Relaxed structures from a DFT study of P on Be's site in BeO (P63mc)

They can include metastable forms and reference structures, such as a clean host or a free molecule. Learned potentials proposed many of the starting structures, and made any amorphous part.

A periodic cell (Be111O112P, charge -1), relaxed in r2SCAN:
224
Lattice="-1.3454 11.6517 -4.3705 -9.4179 6.991 4.3705 9.4179 -2.3303 8.741" pbc="T T T"
O -1.347 8.538 -2.712
O -2.717 10.845 -2.653
O -4.031 13.195 -2.714
O 0.03 10.839 -2.645
Be -1.344 10.089 -2.154
Be -2.738 12.382 -2.063
O -0.007 3.581 -0.722
O -1.405 5.539 -0.526
O -2.705 7.796 -0.528
O 0.004 7.79 -0.527
O -4.051 10.094 -0.515
O -1.348 10.1 -0.502
O 1.36 10.091 -0.51
O -5.386 12.43 -0.529
O -6.718 14.75 -0.53
O -2.732 12.406 -0.444
Be -1.325 3.945 -0.036
Be -2.715 6.249 0.008
Be 0.001 6.228 -0.012
Be -4.045 8.55 0.006
Be -1.346 8.546 0.01
Be 1.357 8.544 0.01
Be -5.385 10.879 0.005
Be -2.703 10.857 0.04
Be 0.01 10.854 0.038
Be -6.729 13.205 0.004
Be -4.055 13.209 0.034
Be -1.347 13.207 0.011
Be -8.07 15.527 0.007
Be -9.508 17.895 0.042
P 0.024 1.141 0.154
O -6.687 8.569 1.592
O -8.032 10.896 1.597
O -4.035 3.882 1.654
O -1.34 3.883 1.651
O 1.337 3.881 1.651
O -5.388 6.216 1.658
O -2.701 6.222 1.663
O 0.001 6.215 1.652
O 2.702 6.222 1.665
O -4.028 8.547 1.655
O -1.341 8.541 1.662
O 1.352 8.542 1.662
O 4.045 8.552 1.661
O -5.369 10.886 1.655
O -2.69 10.866 1.68
O 0 10.865 1.679
O 2.684 10.88 1.656
O -9.419 13.203 1.657
O -6.717 13.213 1.651
O -4.041 13.214 1.674
O -1.345 13.205 1.666
O -8.063 15.519 1.664
O -5.378 15.539 1.652
O -0.013 1.529 2.03
Be -2.678 3.106 2.181
Be -0.003 3.13 2.229
Be 2.673 3.1 2.177
Be -4.04 5.438 2.191
Be -1.347 5.436 2.177
Be 1.348 5.435 2.177
Be 4.038 5.434 2.19
Be -5.37 7.772 2.186
Be -2.688 7.769 2.193
Be 0.005 7.763 2.187
Be 2.701 7.771 2.196
Be -6.727 10.109 2.168
Be -4.039 10.097 2.197
Be -1.345 10.091 2.202
Be 1.347 10.095 2.196
Be 4.029 10.107 2.188
Be -8.066 12.432 2.2
Be -5.383 12.434 2.197
Be -2.691 12.429 2.193
Be 0.002 12.428 2.192
Be -9.416 14.756 2.192
Be -6.719 14.757 2.194
Be -4.039 14.765 2.195
Be -8.056 17.066 2.203
Be 1.381 0.727 2.305
O -7.739 7.641 3.654
O 6.44 9.999 3.692
O 4.04 0.776 3.839
O -2.686 3.104 3.842
O 2.686 3.1 3.84
O 5.376 3.102 3.835
O -4.03 5.432 3.839
O -1.346 5.441 3.836
O 1.348 5.44 3.837
O 4.032 5.426 3.839
O -5.305 7.771 3.839
O -2.669 7.77 3.842
O 0.006 7.768 3.838
O 2.691 7.767 3.842
O -6.721 10.111 3.823
O -4.032 10.104 3.845
O -1.346 10.097 3.847
O 1.332 10.098 3.842
O 3.974 10.107 3.84
O -5.367 12.438 3.846
O -2.689 12.428 3.841
O 0.002 12.428 3.839
O -8.014 12.526 3.845
O -6.703 14.784 3.847
O -4.034 14.763 3.839
O 1.381 0.753 3.923
O -0.001 3.14 3.896
O -6.712 5.39 3.854
O 5.375 7.732 3.85
Be -6.65 8.559 4.343
Be -8.101 10.926 4.334
Be 4.041 -0.776 4.377
Be 2.706 1.554 4.4
Be 5.381 1.554 4.369
Be -4.034 3.882 4.37
Be -1.349 3.894 4.387
Be 1.348 3.892 4.385
Be 4.032 3.88 4.367
Be -5.392 6.203 4.367
Be -2.689 6.214 4.368
Be 0.002 6.214 4.367
Be 2.693 6.214 4.367
Be 5.381 6.208 4.373
Be -4.007 8.548 4.373
Be -1.334 8.543 4.374
Be 1.349 8.544 4.371
Be 4.051 8.541 4.368
Be 6.809 8.56 4.41
Be -5.388 10.883 4.37
Be -2.692 10.877 4.375
Be -0.004 10.876 4.375
Be 2.666 10.879 4.377
Be 5.311 10.899 4.355
Be -6.703 13.237 4.382
Be -4.03 13.21 4.38
Be -1.344 13.201 4.367
Be -5.369 15.549 4.379
O 6.697 -0.754 5.975
O 2.696 1.558 6.04
O 5.37 1.561 6.02
O -1.35 3.89 6.034
O 1.352 3.89 6.033
O 4.031 3.882 6.018
O 6.716 3.891 6.019
O -5.376 6.211 6.027
O -2.688 6.217 6.019
O 0.001 6.214 6.018
O 2.69 6.213 6.018
O 5.373 6.205 6.026
O -6.741 8.528 6.021
O -4.035 8.546 6.023
O -1.342 8.545 6.02
O 1.344 8.546 6.018
O 4.034 8.546 6.022
O -5.388 10.869 6.023
O -2.695 10.871 6.022
O -0.001 10.873 6.02
O 2.687 10.876 6.027
O -4.033 13.201 6.027
O -1.344 13.185 6.007
O 1.346 13.201 6.025
O -2.687 15.521 5.99
Be 6.728 0.79 6.54
Be -2.691 7.771 6.549
Be 2.692 7.771 6.544
Be -1.343 14.739 6.534
Be 4.038 0.781 6.567
Be 0.001 3.109 6.554
Be 2.694 3.11 6.564
Be 5.378 3.113 6.558
Be 8.065 3.111 6.57
Be -4.034 5.439 6.551
Be -1.344 5.443 6.558
Be 1.346 5.442 6.559
Be 4.036 5.431 6.552
Be 6.722 5.439 6.56
Be -5.381 7.763 6.554
Be 0.002 7.768 6.555
Be 5.366 7.751 6.57
Be -4.041 10.096 6.557
Be -1.346 10.1 6.555
Be 1.343 10.1 6.556
Be 4.031 10.096 6.558
Be -2.69 12.423 6.559
Be 0.002 12.423 6.561
Be 2.691 12.429 6.563
Be -4.024 14.758 6.579
O 4.032 0.783 8.215
O 6.72 0.794 8.196
O -0.001 3.103 8.195
O 2.691 3.107 8.206
O 5.367 3.118 8.211
O -4.033 5.443 8.2
O -1.343 5.445 8.206
O 1.344 5.443 8.206
O 4.036 5.433 8.198
O -2.697 7.775 8.185
O 0.001 7.771 8.198
O 2.697 7.775 8.182
O -1.348 10.102 8.196
O 1.347 10.101 8.197
O -2.696 12.406 8.207
O 0.005 12.404 8.21
O -1.347 14.67 8.16
Be 2.69 1.557 8.749
Be 5.385 1.566 8.741
Be -1.341 3.88 8.732
Be 1.343 3.876 8.727
Be 4.027 3.886 8.747
Be -2.699 6.229 8.72
Be 2.704 6.228 8.713
Be -1.355 8.552 8.725
Be 1.356 8.551 8.726
Be -2.696 10.869 8.744
Be 0.001 10.864 8.747
Be -1.344 13.174 8.737
Be 0.001 6.226 8.752
O -1.386 8.567 10.336
O 1.345 3.862 10.351
O 0.004 6.223 10.409
Be 1.404 5.434 10.84
Be -1.388 5.441 10.852
Be 0 7.851 10.921
Be 2.681 3.104 10.956

A periodic cell (Be111O112P, charge -3), relaxed in r2SCAN:
224
Lattice="-1.3454 11.6517 -4.3705 -9.4179 6.991 4.3705 9.4179 -2.3303 8.741" pbc="T T T"
O -1.342 8.531 -2.723
O -2.821 10.672 -2.685
O 0.027 10.861 -2.676
O -4.283 13.182 -2.672
Be -2.96 12.272 -2.287
Be -1.368 10.101 -2.186
O 0.052 3.557 -0.738
O -1.366 5.653 -0.576
O -2.743 12.403 -0.6
O -2.722 7.821 -0.538
O 0.021 7.825 -0.535
O -4.08 10.088 -0.517
O -1.346 10.111 -0.526
O 1.38 10.086 -0.524
O -5.424 12.411 -0.51
O -6.721 14.744 -0.537
Be -2.67 6.235 -0.017
Be -0.019 6.225 -0.033
Be -4.052 8.55 0.007
Be -1.35 8.556 -0.016
Be 1.363 8.553 -0.002
Be 0.025 10.846 0.033
Be -5.402 10.87 0.011
Be -2.7 10.883 -0.019
Be -6.74 13.206 0.009
Be -4.038 13.198 -0.015
Be -8.068 15.535 0.001
Be -1.134 3.229 0.175
P -0.365 1.333 0.713
O 1.396 3.99 1.634
O -6.683 8.585 1.586
O -4.025 8.554 1.65
O -1.345 8.55 1.646
O 4.047 8.56 1.649
O -8.023 10.907 1.586
O -2.687 10.879 1.641
O -9.403 13.211 1.637
O -6.711 13.222 1.648
O -4.03 13.211 1.642
O -5.379 15.544 1.647
O -4.04 3.895 1.657
O -1.335 3.886 1.726
O -5.384 6.222 1.656
O -2.703 6.231 1.651
O 0.005 6.237 1.65
O 2.723 6.256 1.652
O 1.355 8.55 1.656
O -5.366 10.89 1.653
O 0 10.852 1.678
O 2.684 10.882 1.652
O -1.34 13.205 1.67
O -8.06 15.525 1.655
Be -1.357 5.443 2.147
Be -2.702 3.08 2.203
Be 2.677 3.106 2.164
Be -4.037 5.443 2.184
Be 4.04 5.44 2.181
Be 1.371 5.494 2.168
Be -5.381 7.781 2.195
Be -2.688 7.772 2.18
Be -0.001 7.773 2.172
Be 2.704 7.788 2.187
Be -6.726 10.109 2.171
Be -4.03 10.108 2.178
Be -1.35 10.101 2.18
Be 1.344 10.101 2.194
Be 4.038 10.111 2.197
Be -8.065 12.44 2.193
Be -5.371 12.438 2.18
Be -2.659 12.448 2.152
Be -0.02 12.44 2.156
Be -9.415 14.757 2.191
Be -6.719 14.765 2.186
Be -4.038 14.761 2.182
Be -8.062 17.077 2.184
Be 1.52 0.762 2.255
O 0.412 1.819 2.313
Be 0.081 3.302 2.315
O -7.678 7.607 3.624
O 6.399 9.901 3.658
O 4.079 0.779 3.841
O 2.678 3.096 3.84
O 5.379 3.108 3.833
O -6.691 5.377 3.847
O -4.022 5.435 3.837
O 4.016 5.41 3.831
O -1.357 5.474 3.841
O 1.354 5.471 3.838
O 5.32 7.689 3.832
O -5.262 7.775 3.83
O -2.66 7.784 3.834
O -0.002 7.779 3.83
O 2.667 7.761 3.835
O -6.701 10.122 3.817
O -4.02 10.115 3.831
O -1.354 10.106 3.836
O 1.314 10.098 3.84
O 3.933 10.076 3.837
O -5.361 12.444 3.833
O -2.688 12.434 3.832
O 0.005 12.431 3.839
O -8.004 12.545 3.826
O -6.695 14.794 3.835
O -4.035 14.76 3.828
O 1.478 0.69 3.945
Be 0.044 1.582 3.938
O -2.695 3.107 3.857
O -0.008 3.276 3.975
Be -6.687 8.533 4.322
Be -8.071 10.951 4.323
Be 4.05 -0.773 4.372
Be 2.726 1.54 4.411
Be 5.401 1.556 4.379
Be -4.038 3.883 4.365
Be -1.367 3.929 4.41
Be 1.36 3.922 4.421
Be 4.023 3.865 4.367
Be -5.387 6.218 4.353
Be -2.689 6.23 4.361
Be -0.005 6.223 4.362
Be 2.686 6.215 4.369
Be 5.359 6.183 4.372
Be -8.129 6.345 4.385
Be 1.333 8.548 4.367
Be 4.013 8.528 4.365
Be 6.7 8.522 4.379
Be -3.996 8.559 4.364
Be -1.336 8.555 4.365
Be 5.324 10.824 4.383
Be -5.38 10.882 4.36
Be -2.692 10.892 4.364
Be -0.015 10.888 4.364
Be 2.654 10.875 4.379
Be -4.025 13.209 4.366
Be -1.342 13.211 4.356
Be -6.696 13.25 4.365
Be -5.363 15.553 4.371
O 6.701 -0.755 5.974
O 5.385 1.556 6.029
O 4.026 3.86 6.019
O 6.711 3.888 6.004
O 5.332 6.145 6.019
O -5.363 6.216 6.022
O -2.687 6.227 6.019
O -0.006 6.215 6.02
O 2.675 6.2 6.021
O -6.622 8.544 5.997
O -1.339 8.55 6.016
O 1.321 8.541 6.017
O 3.98 8.514 6.021
O -3.994 8.559 6.019
O -5.37 10.885 6.016
O -2.694 10.881 6.019
O -0.028 10.878 6.016
O 2.602 10.874 6.026
O -4.032 13.201 6.015
O -1.348 13.2 6.015
O 1.339 13.205 6.023
O -2.69 15.504 5.969
O 2.71 1.557 6.052
O -1.368 3.906 6.053
O 1.365 3.894 6.055
Be -0.002 3.08 6.521
Be -4.031 5.443 6.548
Be -5.329 7.774 6.544
Be 2.661 7.752 6.547
Be -1.344 14.77 6.546
Be 4.048 0.78 6.576
Be 6.754 0.78 6.572
Be 2.695 3.098 6.574
Be 5.392 3.104 6.562
Be 8.079 3.11 6.615
Be -1.348 5.445 6.569
Be 1.335 5.435 6.571
Be 4.015 5.398 6.557
Be 6.719 5.429 6.557
Be 5.297 7.673 6.576
Be -2.678 7.776 6.553
Be -0.008 7.764 6.559
Be -4.036 10.105 6.552
Be -1.357 10.105 6.554
Be 1.299 10.102 6.557
Be 3.905 10.071 6.585
Be -2.688 12.435 6.553
Be -0.006 12.437 6.556
Be 2.681 12.433 6.553
Be -4.03 14.759 6.564
O 6.734 0.722 8.211
O 4.041 0.777 8.22
O 0.002 3.105 8.188
O 2.699 3.102 8.21
O 5.382 3.107 8.208
O -4.023 5.445 8.196
O -1.34 5.447 8.209
O 1.339 5.442 8.207
O 4.028 5.421 8.198
O -2.683 7.778 8.188
O -0.004 7.772 8.199
O 2.679 7.766 8.179
O -1.352 10.107 8.193
O 1.327 10.104 8.195
O -2.697 12.423 8.202
O -0.004 12.425 8.203
O -1.356 14.754 8.194
Be 5.435 1.547 8.747
Be 2.696 1.555 8.748
Be -1.336 3.877 8.722
Be 1.342 3.874 8.731
Be -2.688 6.229 8.732
Be 2.694 6.219 8.726
Be -1.351 8.557 8.742
Be 1.349 8.552 8.726
Be -2.692 10.878 8.747
Be -0.008 10.879 8.748
Be -1.343 13.219 8.739
Be 4.04 3.875 8.752
Be 0.002 6.223 8.774
O 1.337 3.855 10.341
O -1.375 8.566 10.345
O -0.001 6.226 10.407
Be -1.37 5.425 10.895
Be 1.391 5.439 10.911
Be 0.015 7.838 10.917
Be 2.675 3.123 10.957

A periodic cell (Be111O112P, charge -2, atomic moments summing to 0.7 μB), relaxed in r2SCAN:
224
Lattice="-1.3454 11.6517 -4.3705 -9.4179 6.991 4.3705 9.4179 -2.3303 8.741" pbc="T T T"
O -1.347 8.533 -2.716
O -2.692 10.875 -2.689
O -4.062 13.206 -2.715
O 0.056 10.782 -2.625
Be -1.334 10.094 -2.167
Be -2.748 12.415 -2.112
O -0.076 3.492 -0.708
O -1.409 5.528 -0.53
O -2.704 7.793 -0.532
O 0 7.779 -0.526
O -4.046 10.094 -0.533
O -1.351 10.096 -0.508
O 1.369 10.079 -0.5
O -5.391 12.428 -0.536
O -2.743 12.4 -0.454
O -6.713 14.735 -0.53
Be -1.367 3.934 -0.032
Be -2.718 6.248 0.007
Be 0.001 6.206 -0.012
Be -1.346 8.546 0.008
Be 1.354 8.534 0.011
Be -4.044 8.552 0.001
Be -5.38 10.879 -0.007
Be -2.703 10.862 0.028
Be 0.011 10.86 0.016
Be 2.704 10.865 0.015
Be -6.73 13.195 0.006
Be -4.054 13.203 0.026
Be -8.061 15.511 0.013
Be -5.379 15.53 -0.001
Be -9.478 17.898 0.018
P 0.485 1.27 0.29
O -6.681 8.581 1.55
O -8.051 10.884 1.602
O -5.367 10.886 1.641
O -1.347 13.203 1.648
O -4.048 3.888 1.655
O -1.359 3.905 1.654
O 1.34 3.882 1.68
O -5.397 6.22 1.655
O -2.71 6.227 1.662
O -0.002 6.213 1.653
O 2.701 6.217 1.662
O -4.031 8.547 1.651
O -1.343 8.541 1.662
O 1.351 8.537 1.664
O 4.044 8.55 1.657
O -2.693 10.864 1.674
O -0.001 10.866 1.67
O 2.683 10.877 1.659
O -9.424 13.194 1.655
O -6.723 13.196 1.654
O -4.043 13.211 1.671
O -8.054 15.497 1.67
O -5.38 15.528 1.653
O -0.096 1.604 2.057
Be 1.394 0.74 2.221
Be -2.689 3.106 2.175
Be 2.692 3.093 2.198
Be -4.052 5.441 2.192
Be -1.357 5.444 2.176
Be 1.35 5.431 2.175
Be 4.041 5.433 2.186
Be -5.39 7.779 2.208
Be -2.695 7.773 2.192
Be 0.004 7.76 2.182
Be 2.704 7.767 2.191
Be -6.726 10.101 2.155
Be -4.041 10.094 2.193
Be -1.347 10.094 2.192
Be 1.346 10.095 2.19
Be 4.038 10.107 2.197
Be -8.075 12.411 2.213
Be -5.384 12.426 2.194
Be -2.69 12.428 2.182
Be -0.003 12.43 2.179
Be -9.414 14.748 2.193
Be -6.719 14.738 2.199
Be -4.042 14.76 2.194
Be -8.038 17.048 2.213
Be -0.02 3.157 2.256
O -7.638 7.52 3.496
O 6.372 9.976 3.67
O -2.687 3.101 3.84
O 5.381 3.103 3.836
O -4.021 5.427 3.839
O -1.344 5.446 3.835
O 1.349 5.446 3.839
O 4.032 5.423 3.837
O 5.36 7.719 3.841
O -2.663 7.769 3.84
O 0.006 7.769 3.833
O 2.686 7.766 3.837
O -6.695 10.115 3.795
O -4.026 10.104 3.841
O -1.345 10.097 3.842
O 1.318 10.098 3.838
O 3.936 10.106 3.838
O -5.37 12.431 3.841
O -2.692 12.426 3.834
O -0.004 12.43 3.833
O -8.043 12.476 3.847
O -4.037 14.756 3.834
O 1.378 0.753 3.891
O 4.062 0.762 3.863
O 2.69 3.106 3.858
O -0.004 3.163 3.915
O -6.685 5.353 3.857
O -5.288 7.771 3.853
O -6.711 14.761 3.851
Be -0.005 1.552 4.344
Be 5.334 10.87 4.341
Be 2.706 1.544 4.381
Be 5.388 1.552 4.376
Be -1.356 3.898 4.39
Be 1.35 3.898 4.389
Be 4.035 3.879 4.369
Be -5.385 6.212 4.368
Be -2.687 6.215 4.368
Be 0.003 6.216 4.365
Be 2.695 6.216 4.362
Be 5.382 6.215 4.366
Be -4.011 8.544 4.379
Be -1.334 8.543 4.37
Be 1.348 8.546 4.366
Be 4.051 8.548 4.354
Be -6.764 8.572 4.373
Be 6.792 8.645 4.368
Be -8.133 10.765 4.366
Be -5.387 10.874 4.365
Be -2.693 10.876 4.369
Be -0.009 10.879 4.37
Be 2.655 10.88 4.374
Be -6.725 13.2 4.377
Be -4.036 13.206 4.375
Be -1.35 13.202 4.362
Be -5.373 15.535 4.38
O 6.691 -0.747 5.964
O 2.693 1.556 6.031
O 5.37 1.567 6.024
O -1.356 3.89 6.033
O 1.355 3.892 6.032
O 4.037 3.887 6.016
O 6.716 3.892 6.015
O -5.359 6.199 6.034
O -2.682 6.215 6.019
O 0.003 6.215 6.015
O 2.693 6.215 6.013
O 5.381 6.211 6.019
O -4 8.545 6.03
O -1.33 8.547 6.016
O 1.346 8.549 6.013
O 4.038 8.549 6.012
O -5.38 10.874 6.023
O -2.691 10.872 6.018
O -0.006 10.874 6.018
O 2.672 10.878 6.025
O -4.034 13.2 6.021
O -1.349 13.185 6.007
O 1.34 13.197 6.019
O -2.687 15.511 5.974
O -6.629 8.536 6.104
Be 6.723 0.782 6.543
Be -0.002 3.104 6.538
Be 4.043 5.438 6.546
Be 2.699 7.776 6.534
Be 5.387 7.768 6.545
Be 4.024 10.102 6.547
Be -1.346 14.754 6.528
Be 4.034 0.779 6.56
Be 2.698 3.108 6.554
Be 5.378 3.114 6.56
Be 8.061 3.105 6.567
Be -4.028 5.429 6.553
Be -1.343 5.44 6.557
Be 1.348 5.443 6.554
Be 6.724 5.441 6.556
Be -5.336 7.753 6.577
Be -2.676 7.77 6.551
Be 0.008 7.768 6.552
Be -4.036 10.094 6.555
Be -1.347 10.101 6.554
Be 1.338 10.102 6.556
Be -2.692 12.425 6.555
Be -0.002 12.427 6.561
Be 2.683 12.428 6.562
Be -4.02 14.764 6.579
O 4.019 0.784 8.21
O 6.694 0.797 8.194
O -0.009 3.095 8.174
O 2.696 3.105 8.191
O 5.364 3.118 8.211
O -4.029 5.428 8.201
O -1.343 5.441 8.197
O 1.345 5.443 8.193
O 4.041 5.435 8.185
O -2.69 7.772 8.185
O 0.001 7.77 8.193
O 2.697 7.784 8.168
O -1.349 10.103 8.196
O 1.341 10.098 8.198
O -2.691 12.416 8.204
O -0.001 12.409 8.212
O -1.346 14.718 8.167
Be 2.685 1.559 8.743
Be 5.372 1.559 8.741
Be -1.344 3.879 8.728
Be 1.339 3.863 8.695
Be 4.026 3.89 8.745
Be -2.696 6.223 8.724
Be -0.005 6.221 8.747
Be 2.71 6.234 8.693
Be -1.354 8.55 8.722
Be 1.352 8.547 8.727
Be -2.694 10.875 8.739
Be -0.002 10.867 8.746
Be -1.347 13.205 8.735
O 1.337 3.827 10.293
O -1.39 8.565 10.33
O 0.003 6.215 10.384
Be 1.401 5.407 10.771
Be -1.389 5.435 10.916
Be -0.021 7.811 10.914
Be 2.674 3.106 10.956

A periodic cell (Be111O112P, atomic moments summing to 0.6 μB), relaxed in r2SCAN:
224
Lattice="-1.3454 11.6517 -4.3705 -9.4179 6.991 4.3705 9.4179 -2.3303 8.741" pbc="T T T"
O -1.341 8.557 -2.727
O -2.691 10.901 -2.725
O 0.003 10.907 -2.739
O -4.063 13.213 -2.717
Be -1.347 10.116 -2.203
Be -2.774 12.42 -2.131
O -0.054 3.226 -0.523
O -1.362 5.459 -0.529
O -2.688 7.78 -0.541
O 0 7.771 -0.535
O -4.035 10.101 -0.543
O -1.344 10.108 -0.541
O 1.342 10.102 -0.543
O -5.382 12.422 -0.533
O -2.713 12.423 -0.498
O -6.711 14.725 -0.53
Be -1.435 3.943 0.028
Be -2.704 6.238 -0.001
Be -0.004 6.225 0.006
Be 1.347 8.549 -0.004
Be -4.034 8.551 -0.008
Be -1.343 8.553 -0.005
Be -5.378 10.874 -0.005
Be -2.694 10.87 0.01
Be 0 10.868 0.01
Be -6.724 13.188 0.003
Be -4.049 13.207 0.02
Be -1.356 13.214 0.017
Be -8.053 15.49 0.001
Be -5.381 15.529 0.003
P 0.304 1.659 0.201
O -5.378 6.214 1.647
O -6.679 8.568 1.583
O -4.02 8.552 1.641
O -1.339 8.553 1.647
O 1.346 8.55 1.647
O -5.374 10.882 1.646
O 2.677 10.879 1.643
O -4.045 3.887 1.655
O -1.364 3.916 1.674
O 1.345 3.908 1.68
O -2.695 6.231 1.651
O -0.001 6.224 1.657
O 2.694 6.221 1.653
O 4.035 8.547 1.651
O -8.076 10.87 1.655
O -2.688 10.875 1.655
O -0.004 10.877 1.651
O -9.421 13.202 1.658
O -6.729 13.198 1.656
O -4.041 13.209 1.661
O -1.348 13.205 1.652
O -8.073 15.529 1.656
O -5.386 15.532 1.653
O -0.084 1.665 1.903
Be -2.71 3.11 2.198
Be 2.702 3.104 2.195
Be -4.037 5.441 2.187
Be 4.038 5.435 2.186
Be -1.359 5.471 2.198
Be 1.354 5.468 2.201
Be -5.362 7.77 2.183
Be -2.685 7.782 2.186
Be 0.003 7.78 2.186
Be 2.693 7.776 2.187
Be -6.713 10.093 2.163
Be -4.031 10.099 2.184
Be -1.345 10.102 2.19
Be 1.339 10.102 2.187
Be 4.022 10.102 2.186
Be -8.073 12.429 2.188
Be -5.381 12.427 2.19
Be -2.693 12.429 2.19
Be -0.002 12.43 2.189
Be -9.419 14.763 2.184
Be -6.728 14.755 2.188
Be -4.043 14.76 2.195
Be -8.065 17.088 2.172
Be 1.419 0.759 2.258
Be -0.02 3.236 2.309
O -7.64 7.507 3.582
O 6.427 9.97 3.719
O 4.043 0.776 3.84
O -2.687 3.106 3.848
O 2.687 3.105 3.843
O 5.382 3.106 3.837
O -6.664 5.338 3.834
O -4.011 5.426 3.835
O -1.341 5.448 3.845
O 1.347 5.447 3.847
O 4.028 5.423 3.835
O 5.351 7.714 3.834
O -5.269 7.767 3.838
O -2.655 7.773 3.837
O 0.006 7.771 3.836
O 2.681 7.764 3.835
O -6.706 10.101 3.82
O -4.021 10.105 3.836
O -1.347 10.101 3.839
O 1.319 10.099 3.836
O 3.946 10.1 3.834
O -8.066 12.44 3.846
O -5.381 12.428 3.84
O -2.692 12.429 3.836
O -0.005 12.429 3.835
O -6.726 14.762 3.837
O -4.044 14.756 3.835
O 1.353 0.778 3.862
O -0.002 3.153 3.907
Be -7.999 6.153 4.307
Be -6.65 8.507 4.334
Be 6.691 8.547 4.337
Be 5.309 10.851 4.349
Be 4.037 -0.777 4.368
Be 2.704 1.557 4.386
Be 5.386 1.554 4.372
Be -1.361 3.905 4.406
Be 1.36 3.903 4.403
Be 4.038 3.88 4.369
Be -5.353 6.201 4.355
Be -2.683 6.222 4.374
Be 0.003 6.224 4.38
Be 2.695 6.219 4.372
Be 5.376 6.198 4.365
Be -3.987 8.55 4.373
Be -1.329 8.549 4.375
Be 1.344 8.547 4.37
Be 4.027 8.542 4.357
Be -8.012 10.914 4.401
Be -5.363 10.874 4.365
Be -2.687 10.88 4.373
Be -0.01 10.877 4.374
Be 2.652 10.875 4.373
Be -6.717 13.218 4.374
Be -4.036 13.205 4.373
Be -1.348 13.205 4.369
Be 1.34 13.205 4.368
Be -5.38 15.538 4.374
Be -2.692 15.526 4.362
O 6.698 -0.762 5.987
O 2.691 1.554 6.023
O 5.377 1.56 6.022
O -1.355 3.892 6.038
O 1.354 3.89 6.035
O 4.04 3.883 6.015
O 6.729 3.887 6.021
O -5.374 6.212 6.015
O -2.688 6.218 6.025
O 0.002 6.216 6.027
O 2.694 6.216 6.021
O 5.386 6.214 6.017
O -6.698 8.534 6.037
O -4.017 8.548 6.026
O -1.336 8.544 6.027
O 1.344 8.543 6.022
O 4.037 8.547 6.015
O -5.383 10.871 6.019
O -2.69 10.872 6.024
O -0.005 10.87 6.025
O 2.674 10.87 6.026
O -4.039 13.194 6.019
O -1.347 13.19 6.017
O 1.349 13.187 6.014
O -2.695 15.507 5.989
Be 4.043 5.436 6.548
Be 6.73 5.446 6.549
Be 2.694 7.773 6.546
Be 5.382 7.768 6.542
Be -1.345 14.753 6.531
Be 4.033 0.776 6.557
Be 6.714 0.77 6.551
Be -0.003 3.108 6.554
Be 2.7 3.106 6.557
Be 5.381 3.111 6.556
Be 8.067 3.112 6.555
Be -4.034 5.434 6.552
Be -1.345 5.443 6.567
Be 1.349 5.443 6.563
Be -5.353 7.763 6.558
Be -2.682 7.771 6.558
Be 0.004 7.766 6.563
Be -4.031 10.097 6.558
Be -1.346 10.097 6.559
Be 1.336 10.094 6.559
Be 4.016 10.098 6.552
Be -2.69 12.426 6.555
Be 0 12.423 6.555
Be 2.685 12.419 6.559
Be -4.038 14.75 6.557
O 4.023 0.778 8.205
O 6.703 0.783 8.211
O -0.006 3.099 8.185
O 2.701 3.102 8.192
O 5.381 3.112 8.208
O -4.041 5.434 8.198
O -1.344 5.438 8.211
O 1.347 5.438 8.206
O 4.048 5.435 8.188
O -2.689 7.77 8.202
O 0.001 7.76 8.22
O 2.694 7.776 8.19
O -1.345 10.092 8.211
O 1.341 10.089 8.213
O -2.688 12.421 8.206
O 0 12.413 8.209
O -1.335 14.766 8.188
Be 5.359 1.556 8.742
Be 1.346 3.86 8.707
Be 4.035 3.887 8.737
Be -2.699 6.217 8.733
Be 2.711 6.222 8.71
Be -1.35 8.542 8.738
Be 1.35 8.539 8.736
Be -2.689 10.874 8.739
Be -0.003 10.869 8.743
Be -1.344 13.212 8.728
Be 0.001 6.202 8.755
O 1.349 3.823 10.318
O 0.013 6.195 10.426
O -1.351 8.542 10.393
Be 1.433 5.371 10.828
Be 2.699 3.087 10.918
Be -1.395 5.407 10.917
Be -0.011 7.76 10.87
